Relaxed structures: LaRuPd2Al4

One point defect at a time was put into LaRuPd2Al4: Pd-on-Al antisite (13-fold site); La vacancy; Al-on-La antisite. The perfect cell has 32 atoms. Its lattice was held, and the atoms relaxed.

LaRuPd2Al4 (R-3m), relaxed in r2SCAN:
{"group": "R-3m", "cell": {"a": 4.229, "c": 27.713}, "sites": [["Al", "6c", 0, 0, 0.1363], ["Al", "6c", 0, 0, 0.4093], ["La", "3a", 0, 0, 0], ["Pd", "6c", 0, 0, 0.2311], ["Ru", "3b", 0, 0, 0.5]]}

LaRuPd2Al4 (R-3m), relaxed in PBEsol:
{"group": "R-3m", "cell": {"a": 4.216, "c": 27.255}, "sites": [["Al", "6c", 0, 0, 0.1355], ["Al", "6c", 0, 0, 0.4077], ["La", "3a", 0, 0, 0], ["Pd", "6c", 0, 0, 0.2317], ["Ru", "3b", 0, 0, 0.5]]}

A neutral Pd-on-Al antisite (13-fold site) in LaRuPd2Al4 (R-3m), 32-atom cell, relaxed in r2SCAN:
{"group": "R3m", "cell": {"a": 8.458, "c": 27.713}, "sites": [["Al", "3a", 0, 0, 0.1366], ["Al", "3a", 0, 0, 0.4105], ["Al", "3a", 0, 0, 0.5928], ["Al", "9b", 0.0008, 0.5004, 0.4088], ["Al", "9b", 0.0016, 0.5008, 0.8622], ["Al", "9b", 0.0081, 0.5041, 0.588], ["Al", "9b", 0.1681, 0.3363, 0.4712], ["La", "3a", 0, 0, 0.998], ["La", "9b", 0.0056, 0.5028, 0.9995], ["Pd", "3a", 0, 0, 0.232], ["Pd", "3a", 0, 0, 0.768], ["Pd", "3a", 0, 0, 0.8741], ["Pd", "9b", 0.0001, 0.5001, 0.7672], ["Pd", "9b", 0.0162, 0.5081, 0.2338], ["Ru", "3a", 0, 0, 0.4998], ["Ru", "9b", 0.1677, 0.3353, 0.832]]}

A neutral Pd-on-Al antisite (13-fold site) in LaRuPd2Al4 (R-3m), 32-atom cell, relaxed in PBEsol:
{"group": "R3m", "cell": {"a": 8.432, "c": 27.255}, "sites": [["Al", "3a", 0, 0, 0.1356], ["Al", "3a", 0, 0, 0.4092], ["Al", "3a", 0, 0, 0.5947], ["Al", "9b", 0.0013, 0.5006, 0.4071], ["Al", "9b", 0.0017, 0.5008, 0.8631], ["Al", "9b", 0.009, 0.5045, 0.5895], ["Al", "9b", 0.1682, 0.3364, 0.4706], ["La", "3a", 0, 0, 0.9983], ["La", "9b", 0.0065, 0.5032, 0.9994], ["Pd", "3a", 0, 0, 0.2326], ["Pd", "3a", 0, 0, 0.7679], ["Pd", "3a", 0, 0, 0.8742], ["Pd", "9b", 0.0003, 0.5002, 0.7668], ["Pd", "9b", 0.0158, 0.5079, 0.2341], ["Ru", "3a", 0, 0, 0.5], ["Ru", "9b", 0.1676, 0.3353, 0.8319]]}

A neutral La vacancy in LaRuPd2Al4 (R-3m), 32-atom cell, relaxed in r2SCAN:
{"group": "R-3m", "cell": {"a": 8.458, "c": 27.713}, "sites": [["Al", "6c", 0, 0, 0.1381], ["Al", "6c", 0, 0, 0.4093], ["Al", "18h", 0.0015, 0.5008, 0.8644], ["Al", "18h", 0.0155, 0.5077, 0.5919], ["La", "9e", 0, 0.5, 0], ["Pd", "6c", 0, 0, 0.2338], ["Pd", "18h", 0.0021, 0.5011, 0.23], ["Ru", "3b", 0, 0, 0.5], ["Ru", "9d", 0, 0.5, 0.5]]}

A neutral La vacancy in LaRuPd2Al4 (R-3m), 32-atom cell, relaxed in PBEsol:
{"group": "R-3m", "cell": {"a": 8.432, "c": 27.255}, "sites": [["Al", "6c", 0, 0, 0.1378], ["Al", "6c", 0, 0, 0.4078], ["Al", "18h", 0.0021, 0.501, 0.8653], ["Al", "18h", 0.0174, 0.5087, 0.5939], ["La", "9e", 0, 0.5, 0], ["Pd", "6c", 0, 0, 0.2348], ["Pd", "18h", 0.0021, 0.501, 0.2305], ["Ru", "3b", 0, 0, 0.5], ["Ru", "9d", 0, 0.5, 0.5]]}

A neutral Al-on-La antisite in LaRuPd2Al4 (R-3m), 32-atom cell, relaxed in r2SCAN:
{"group": "R-3m", "cell": {"a": 8.458, "c": 27.713}, "sites": [["Al", "3a", 0, 0, 0], ["Al", "6c", 0, 0, 0.1386], ["Al", "6c", 0, 0, 0.4097], ["Al", "18h", 0.0017, 0.5008, 0.865], ["Al", "18h", 0.0155, 0.5077, 0.5923], ["La", "9e", 0, 0.5, 0], ["Pd", "6c", 0, 0, 0.234], ["Pd", "18h", 0.0017, 0.5008, 0.2291], ["Ru", "3b", 0, 0, 0.5], ["Ru", "9d", 0, 0.5, 0.5]]}

A neutral Al-on-La antisite in LaRuPd2Al4 (R-3m), 32-atom cell, relaxed in PBEsol:
{"group": "R-3m", "cell": {"a": 8.432, "c": 27.255}, "sites": [["Al", "3a", 0, 0, 0], ["Al", "6c", 0, 0, 0.1379], ["Al", "6c", 0, 0, 0.4081], ["Al", "18h", 0.0018, 0.5009, 0.8658], ["Al", "18h", 0.0151, 0.5076, 0.5939], ["La", "9e", 0, 0.5, 0], ["Pd", "6c", 0, 0, 0.2346], ["Pd", "18h", 0.0016, 0.5008, 0.2298], ["Ru", "3b", 0, 0, 0.5], ["Ru", "9d", 0, 0.5, 0.5]]}
